Relaxed structures: TlGaF6

Biaxial strain was applied to TlGaF6 in the (0001) plane. Positive strain is tensile. The atoms and the rest of the lattice relaxed, so that the only stress is the imposed one.

TlGaF6 (R-3), relaxed in HSE06 (VASP):
{"group": "R-3", "cell": {"a": 5.309, "c": 14.073}, "sites": [["F", "18f", 0.0255, 0.3937, 0.2446], ["Ga", "3b", 0, 0, 0.5], ["Tl", "3a", 0, 0, 0]]}

TlGaF6 (R-3), relaxed in PBEsol (Quantum ESPRESSO):
{"group": "R-3", "cell": {"a": 5.177, "c": 14.117}, "sites": [["F", "18f", 0.0116, 0.3056, 0.5778], ["Ga", "3b", 0, 0, 0.5], ["Tl", "3a", 0, 0, 0]]}

TlGaF6 (R-3), -1.5% biaxial strain in the (0001) plane, relaxed in HSE06 (VASP):
{"group": "R-3", "cell": {"a": 5.23, "c": 14.209}, "sites": [["F", "18f", 0.0255, 0.6398, 0.2443], ["Ga", "3b", 0, 0, 0.5], ["Tl", "3a", 0, 0, 0]]}

TlGaF6 (R-3), -1.5% biaxial strain in the (0001) plane, relaxed in PBEsol (Quantum ESPRESSO):
{"group": "R-3", "cell": {"a": 5.103, "c": 14.264}, "sites": [["F", "18f", 0.0054, 0.3059, 0.5775], ["Ga", "3b", 0, 0, 0.5], ["Tl", "3a", 0, 0, 0]]}

TlGaF6 (R-3), -1.5% biaxial strain in the (0001) plane, relaxed in r2SCAN (VASP):
{"group": "R-3", "cell": {"a": 5.012, "c": 14.373}, "sites": [["F", "18f", 0.0038, 0.695, 0.4227], ["Ga", "3b", 0, 0, 0.5], ["Tl", "3a", 0, 0, 0]]}

TlGaF6 (R-3), +1.5% biaxial strain in the (0001) plane, relaxed in HSE06 (VASP):
{"group": "R-3", "cell": {"a": 5.389, "c": 13.95}, "sites": [["F", "18f", 0.0255, 0.6231, 0.2449], ["Ga", "3b", 0, 0, 0.5], ["Tl", "3a", 0, 0, 0]]}

TlGaF6 (R-3), +1.5% biaxial strain in the (0001) plane, relaxed in PBEsol (Quantum ESPRESSO):
{"group": "R-3", "cell": {"a": 5.258, "c": 13.97}, "sites": [["F", "18f", 0.0191, 0.7136, 0.5781], ["Ga", "3b", 0, 0, 0.5], ["Tl", "3a", 0, 0, 0]]}

TlGaF6 (R-3), +1.5% biaxial strain in the (0001) plane, relaxed in r2SCAN (VASP):
{"group": "R-3", "cell": {"a": 5.164, "c": 14.045}, "sites": [["F", "18f", 0.008, 0.3044, 0.5779], ["Ga", "3b", 0, 0, 0.5], ["Tl", "3a", 0, 0, 0]]}

TlGaF6 (R-3), +3% biaxial strain in the (0001) plane, relaxed in HSE06 (VASP):
{"group": "R-3", "cell": {"a": 5.468, "c": 13.827}, "sites": [["F", "18f", 0.0256, 0.6141, 0.2452], ["Ga", "3b", 0, 0, 0.5], ["Tl", "3a", 0, 0, 0]]}

TlGaF6 (R-3), +3% biaxial strain in the (0001) plane, relaxed in PBEsol (Quantum ESPRESSO):
{"group": "R-3", "cell": {"a": 5.336, "c": 13.831}, "sites": [["F", "18f", 0.0266, 0.3054, 0.5784], ["Ga", "3b", 0, 0, 0.5], ["Tl", "3a", 0, 0, 0]]}

TlGaF6 (R-3), +3% biaxial strain in the (0001) plane, relaxed in r2SCAN (VASP):
{"group": "R-3", "cell": {"a": 5.241, "c": 13.904}, "sites": [["F", "18f", 0.0149, 0.3043, 0.5782], ["Ga", "3b", 0, 0, 0.5], ["Tl", "3a", 0, 0, 0]]}

TlGaF6 (R-3), +3% biaxial strain in the (0001) plane, other dimensions held, relaxed in HSE06 (VASP):
{"group": "R-3", "cell": {"a": 5.468, "c": 14.078}, "sites": [["F", "18f", 0.024, 0.6068, 0.2446], ["Ga", "3b", 0, 0, 0.5], ["Tl", "3a", 0, 0, 0]]}

TlGaF6 (R-3), +3% biaxial strain in the (0001) plane, other dimensions held, relaxed in PBEsol (Quantum ESPRESSO):
{"group": "R-3", "cell": {"a": 5.336, "c": 14.114}, "sites": [["F", "18f", 0.0261, 0.3927, 0.2445], ["Ga", "3b", 0, 0, 0.5], ["Tl", "3a", 0, 0, 0]]}

TlGaF6 (R-3), +3% biaxial strain in the (0001) plane, other dimensions held, relaxed in r2SCAN (VASP):
{"group": "R-3", "cell": {"a": 5.241, "c": 14.2}, "sites": [["F", "18f", 0.0219, 0.3063, 0.5776], ["Ga", "3b", 0, 0, 0.5], ["Tl", "3a", 0, 0, 0]]}
